Relaxed structures: MoN

The amount of O in MoN was varied, by putting it in place of one N atom (site 2 of 2) in cells of 48 and 16 atoms. In each cell the atoms and the lattice relaxed.

O substituting for N (site 2 of 2) in MoN (P63mc), 4.17% O, relaxed in PBE (VASP):
{"group": "R3", "cell": {"a": 9.951, "c": 17.041}, "sites": [["Mo", "9b", 0.0002, 0.332, 0.1721], ["Mo", "9b", 0.0003, 0.8228, 0.669], ["Mo", "9b", 0.0008, 0.3336, 0.3386], ["Mo", "9b", 0.1506, 0.6677, 0.0046], ["Mo", "9b", 0.156, 0.1557, 0.8355], ["Mo", "9b", 0.156, 0.1554, 0.5028], ["Mo", "9b", 0.1575, 0.6679, 0.6682], ["Mo", "9b", 0.1579, 0.1574, 0.1673], ["N", "3a", 0, 0, 0.5925], ["N", "3a", 0, 0, 0.9256], ["N", "9b", 0.0008, 0.1676, 0.4172], ["N", "9b", 0.0008, 0.4996, 0.2502], ["N", "9b", 0.001, 0.1672, 0.0832], ["N", "9b", 0.0018, 0.6673, 0.7595], ["N", "9b", 0.0025, 0.5021, 0.9177], ["N", "9b", 0.1665, 0.4997, 0.4174], ["N", "9b", 0.1674, 0.3349, 0.9177], ["O", "3a", 0, 0, 0.2649]]}

O substituting for N (site 2 of 2) in MoN (P63mc), 12.5% O, relaxed in PBE (VASP):
{"group": "P3m1", "cell": {"a": 5.734, "c": 5.717}, "sites": [["Mo", "1b", "1/3", "2/3", 0.4831], ["Mo", "1b", "1/3", "2/3", 0.9851], ["Mo", "3d", 0.3183, 0.1591, 0.4982], ["Mo", "3d", 0.3612, 0.1806, 0.9893], ["N", "1c", "2/3", "1/3", 0.722], ["N", "3d", 0.1668, 0.3336, 0.7507], ["N", "3d", 0.5005, 0.001, 0.2475], ["O", "1a", 0, 0, 0.2067]]}
